Relaxed structures: Cd3Hg4ZnS8

One point defect at a time was put into Cd3Hg4ZnS8: S vacancy (site 3 of 8); S vacancy (site 4 of 8); Cu interstitial. The perfect cell has 32 atoms. Its lattice was held, and the atoms relaxed.

Cd3Hg4ZnS8 (Pm), relaxed in r2SCAN:
{"group": "Pm", "cell": {"a": 6.734, "b": 4.12, "c": 14.364, "beta": 90.08}, "sites": [["Cd", "1a", 0.0014, 0, 0.8355], ["Cd", "1b", 0.0024, 0.5, 0.0876], ["Cd", "1b", 0.4991, 0.5, 0.4082], ["Hg", "1a", 0.0001, 0, 0.3263], ["Hg", "1a", 0.4983, 0, 0.6681], ["Hg", "1b", 0.002, 0.5, 0.582], ["Hg", "1b", 0.5007, 0.5, 0.9279], ["S", "1a", 0.3794, 0, 0.8369], ["S", "1a", 0.3813, 0, 0.3199], ["S", "1a", 0.8482, 0, 0.1626], ["S", "1a", 0.8797, 0, 0.669], ["S", "1b", 0.382, 0.5, 0.5766], ["S", "1b", 0.3834, 0.5, 0.0981], ["S", "1b", 0.8768, 0.5, 0.4141], ["S", "1b", 0.8822, 0.5, 0.9204], ["Zn", "1a", 0.4989, 0, 0.1668]]}

Cd3Hg4ZnS8 (Pm), relaxed in PBEsol:
{"group": "Pm", "cell": {"a": 6.677, "b": 4.087, "c": 14.224, "beta": 90.04}, "sites": [["Cd", "1a", 0.0017, 0, 0.8356], ["Cd", "1b", 0.0032, 0.5, 0.0875], ["Cd", "1b", 0.4991, 0.5, 0.4084], ["Hg", "1a", 0.4986, 0, 0.6677], ["Hg", "1a", 0.9996, 0, 0.3265], ["Hg", "1b", 0.0017, 0.5, 0.5821], ["Hg", "1b", 0.5002, 0.5, 0.9273], ["S", "1a", 0.3795, 0, 0.8368], ["S", "1a", 0.3807, 0, 0.3205], ["S", "1a", 0.8494, 0, 0.1626], ["S", "1a", 0.8795, 0, 0.669], ["S", "1b", 0.3816, 0.5, 0.577], ["S", "1b", 0.3837, 0.5, 0.0978], ["S", "1b", 0.8769, 0.5, 0.4142], ["S", "1b", 0.8816, 0.5, 0.9203], ["Zn", "1a", 0.499, 0, 0.1666]]}

A neutral S vacancy (site 3 of 8) in Cd3Hg4ZnS8 (Pm), 32-atom cell, relaxed in r2SCAN:
31
Lattice="-6.7343 4.1201 -0.0045 6.7343 4.1201 0.0045 -0.0095 -4.1201 -14.3636" pbc="T T T"
Cd -0.013 -2.008 -13.159
Cd -0.013 2.008 -13.159
S -2.609 -2.061 -13.009
S -2.609 2.061 -13.009
S 0.987 4.12 -12.071
Zn -3.374 0 -11.986
Zn 3.337 0 -11.969
S 0.972 0 -11.912
S -2.57 0 -9.766
S 4.173 0 -9.78
Hg 0.06 4.12 -9.66
Hg 0.02 0 -9.41
Cd -3.388 2.069 -8.501
Cd 3.347 2.052 -8.497
S -5.928 1.995 -8.213
S 0.806 2.125 -8.208
S 4.192 1.902 -6.061
S -2.542 2.218 -6.066
Hg 0.129 2.707 -5.632
Hg 0.129 5.533 -5.632
Hg 4.005 4.12 -5.042
S 0.514 0 -4.881
Hg -3.745 4.12 -4.727
Cd -0.023 4.12 -2.714
Cd -0.051 0 -2.389
S -2.576 4.12 -2.44
S 4.106 4.12 -2.445
S 0.754 2.132 -1.271
S 0.754 6.108 -1.271
Hg -3.378 2.063 -1.093
Hg 3.356 2.057 -1.088

A neutral S vacancy (site 3 of 8) in Cd3Hg4ZnS8 (Pm), 32-atom cell, relaxed in PBEsol:
31
Lattice="-6.6769 4.0869 -0.0025 6.6769 4.0869 0.0025 -0.0053 -4.0869 -14.2237" pbc="T T T"
Cd -0.016 -1.988 -13.044
Cd -0.016 1.988 -13.044
S -2.586 -2.043 -12.885
S -2.586 2.043 -12.885
S 0.968 4.087 -11.954
Zn -3.345 0 -11.87
Zn 3.315 0 -11.856
S 0.959 0 -11.791
S -2.541 0 -9.663
S 4.138 0 -9.672
Hg 0.055 4.087 -9.565
Hg 0.027 0 -9.33
Cd -3.359 2.045 -8.408
Cd 3.318 2.042 -8.406
S -5.88 1.977 -8.119
S 0.797 2.11 -8.117
S 4.157 1.905 -5.996
S -2.52 2.182 -5.998
Hg 0.102 2.662 -5.586
Hg 0.102 5.512 -5.586
Hg 3.99 4.087 -4.893
S 0.513 0 -4.831
Hg -3.694 4.087 -4.699
Cd -0.007 4.087 -2.804
S -2.546 4.087 -2.424
S 4.113 4.087 -2.369
Cd -0.004 0 -2.348
S 0.749 2.144 -1.274
S 0.749 6.029 -1.274
Hg 3.31 2.019 -1.088
Hg -3.367 2.068 -1.09

A neutral S vacancy (site 4 of 8) in Cd3Hg4ZnS8 (Pm), 32-atom cell, relaxed in r2SCAN:
31
Lattice="-6.7343 4.1201 -0.0045 6.7343 4.1201 0.0045 -0.0095 -4.1201 -14.3636" pbc="T T T"
Cd 0.056 -2.06 -13.102
Cd 0.064 2.06 -13.098
S -2.525 -2.06 -13.005
S -2.517 2.06 -12.955
Zn -3.294 -0.02 -11.963
S 1.082 -0.003 -11.999
Zn 3.44 0.02 -11.959
S 1.082 4.123 -11.999
S -2.455 -0.062 -9.776
S 4.279 0.062 -9.771
Hg 0.195 0.077 -9.561
Hg 0.195 4.044 -9.561
Cd -3.34 2.06 -8.764
Cd 3.3 2.06 -8.47
S -5.797 2.06 -8.326
S 0.788 2.06 -8.171
Hg -1.74 2.06 -6.21
S 4.392 2.06 -6.118
Hg 0.413 6.18 -5.681
S 0.712 0.238 -4.901
S 0.712 3.882 -4.901
Hg 3.181 3.732 -4.661
Hg -3.553 4.508 -4.666
Cd 0.066 0.017 -2.464
Cd 0.066 4.103 -2.464
S -2.51 4.109 -2.39
S 4.224 4.131 -2.385
S 0.851 2.06 -1.165
S 0.793 6.18 -1.194
Hg -3.387 2.06 -1.054
Hg 3.433 2.06 -1.009

A neutral S vacancy (site 4 of 8) in Cd3Hg4ZnS8 (Pm), 32-atom cell, relaxed in PBEsol:
31
Lattice="-6.6769 4.0869 -0.0025 6.6769 4.0869 0.0025 -0.0053 -4.0869 -14.2237" pbc="T T T"
Cd 0.05 -2.043 -12.975
Cd 0.059 2.043 -12.974
S -2.507 -2.043 -12.868
S -2.497 2.043 -12.839
S 1.068 -0.002 -11.881
S 1.068 4.089 -11.881
Zn -3.263 -0.009 -11.837
Zn 3.414 0.009 -11.835
S -2.422 -0.052 -9.662
S 4.255 0.052 -9.659
Hg 0.191 0.069 -9.475
Hg 0.191 4.018 -9.475
Cd -3.238 2.043 -8.548
Cd 3.279 2.043 -8.402
S -5.714 2.043 -8.255
S 0.786 2.043 -8.085
Hg -1.542 2.043 -6.164
S 4.336 2.043 -6.06
Hg 0.353 6.13 -5.711
S 0.682 0.235 -4.864
S 0.682 3.852 -4.864
Hg 3.141 3.715 -4.618
Hg -3.536 4.459 -4.621
Cd 0.053 0.013 -2.445
S -2.501 4.073 -2.363
Cd 0.053 4.074 -2.445
S 4.176 4.101 -2.361
S 0.83 2.043 -1.158
S 0.782 6.13 -1.185
Hg -3.361 2.043 -1.037
Hg 3.388 2.043 -1.016

A neutral Cu interstitial in Cd3Hg4ZnS8 (Pm), 32-atom cell, relaxed in r2SCAN:
33
Lattice="-6.7343 4.1201 -0.0045 6.7343 4.1201 0.0045 -0.0095 -4.1201 -14.3636" pbc="T T T"
Cd -0.029 -2.043 -13.2
Cd -0.011 2.075 -13.137
S -2.581 -2.034 -13.028
S -2.566 2.073 -12.979
S -5.704 0.035 -12.114
Zn -3.358 0.008 -12.052
S 1.031 -0.004 -12.106
Zn 3.375 0.03 -12.076
S -2.558 -0.011 -9.866
S 4.174 0.114 -9.892
Hg 0.026 -0.09 -9.755
Hg 0.017 4.269 -9.759
Cd -3.26 2.139 -8.757
Cd 3.205 2.112 -8.674
S 0.684 2.08 -8.561
S -5.83 2.042 -8.316
Cu -4.831 1.285 -6.255
S -2.642 1.911 -6.279
S 3.843 1.964 -6.199
Hg 0.099 2.05 -6.121
Hg 6.185 2.526 -5.964
S 0.524 4.234 -4.909
S 0.854 0.042 -4.776
Hg -3.196 3.858 -4.812
Hg 3.22 3.858 -4.568
Cd -0.041 0.056 -2.412
S -2.557 4.185 -2.413
Cd -0.005 4.189 -2.406
S 4.152 4.168 -2.317
S 0.789 2.115 -1.233
S 0.77 6.242 -1.194
Hg -3.403 2.177 -1.084
Hg 3.349 2.082 -1.021

A neutral Cu interstitial in Cd3Hg4ZnS8 (Pm), 32-atom cell, relaxed in PBEsol:
33
Lattice="-6.6769 4.0869 -0.0025 6.6769 4.0869 0.0025 -0.0053 -4.0869 -14.2237" pbc="T T T"
Cd -0.032 -2.034 -13.07
Cd -0.018 2.051 -13.014
S -2.559 -2.031 -12.897
S -2.548 2.046 -12.864
S -5.662 0.025 -11.997
S 1.013 -0.01 -11.989
Zn 3.344 0.013 -11.959
Zn -3.328 0.001 -11.935
S -2.522 -0.023 -9.761
S 4.129 0.086 -9.779
Hg 0.038 -0.079 -9.657
Hg -0.001 4.185 -9.676
Cd -3.235 2.089 -8.642
Cd 3.195 2.084 -8.579
S 0.694 2.053 -8.463
S -5.797 2.004 -8.262
Cu -4.767 1.342 -6.241
S -2.58 1.955 -6.178
S 3.796 1.986 -6.119
Hg 0.106 2.073 -6.043
Hg 6.161 2.419 -5.941
S 0.59 4.221 -4.851
Hg -3.29 3.895 -4.767
S 0.79 0.051 -4.727
Hg 3.272 3.927 -4.56
Cd -0.052 0.057 -2.368
S -2.525 4.127 -2.398
Cd 0.002 4.157 -2.385
S 4.11 4.121 -2.284
S 0.789 2.1 -1.218
S 0.771 6.192 -1.182
Hg -3.369 2.146 -1.072
Hg 3.325 2.029 -1.038
